Relaxed structures: Sc2Sb2S3Te3

In a sheet of Sc2Sb2S3Te3, every Sc atom was replaced by Ga, As or In. Each began in the structure of Sc2Sb2S3Te3, and the atoms and the in-plane lattice relaxed within its symmetry.

A sheet of Sc2Sb2S3Te3, relaxed in PBEsol (VASP):
10
Lattice="7.0348 0 0 0 3.9242 0 0 0 20.2537" pbc="T T F"
Te 4.539 0 6.564
S 1.196 1.962 7.018
Sb 5.933 1.962 8.119
Sc 2.047 0 8.386
Te 3.474 1.962 9.978
S 0.231 0 10.206
Sc 1.229 1.962 11.723
Sb 4.671 0 12.124
S 2.311 0 13.034
Te 6.027 1.962 13.727

A sheet of Ga2Sb2S3Te3, relaxed in PBEsol (VASP):
10
Lattice="6.4135 0 0 0 3.9693 0 0 0 20.0384" pbc="T T F"
S 0.136 1.985 6.07
Te 3.528 0 6.169
Ga 1.112 0 7.028
Sb 4.863 1.985 7.965
S 0.074 0 9.032
Te 2.956 1.985 10.605
Sb 4.872 0 11.963
Ga 2.069 1.985 13.036
S 3.176 0 13.851
Te 6.075 1.985 13.914

A sheet of As2Sb2S3Te3, unstable to distortion according to a learned potential, relaxed in PBEsol (VASP):
10
Lattice="6.7781 0 0 0 3.9145 0 0 0 19.9766" pbc="T T F"
Te 4.475 0 6.462
S 1.192 1.957 6.685
As 2.212 0 7.985
Sb 5.88 1.957 8.21
Te 3.243 1.957 9.815
S 0.042 0 10.046
As 1.112 1.957 11.673
Sb 4.528 0 11.867
S 2.104 0 12.94
Te 5.716 1.957 13.65

A sheet of In2Sb2S3Te3, relaxed in PBEsol (VASP):
10
Lattice="6.918 0 0 0 4.0205 0 0 0 20.3164" pbc="T T F"
Te 4.698 0 6.575
S 1.172 2.01 6.9
In 2.199 0 8.18
Sb 5.933 2.01 8.292
Te 3.366 2.01 10.024
S 0.111 0 10.152
In 1.092 2.01 11.864
Sb 4.518 0 12.07
S 2.245 0 13.187
Te 5.797 2.01 13.758

A sheet of Ga2Sb2S3Te3, held on the lattice of Sc2Sb2S3Te3, relaxed in PBEsol (VASP):
10
Lattice="7.0339 0 0 0 3.9242 0 0 0 20.2537" pbc="T T F"
S 0.31 1.962 6.445
Te 3.785 0 6.646
Ga 1.287 0 7.463
Sb 5.461 1.962 8.234
S 0.044 0 9.386
Te 3.255 1.962 10.494
Sb 5.182 0 11.904
Ga 2.215 1.962 12.89
Te 6.755 1.962 13.665
S 3.358 0 13.753
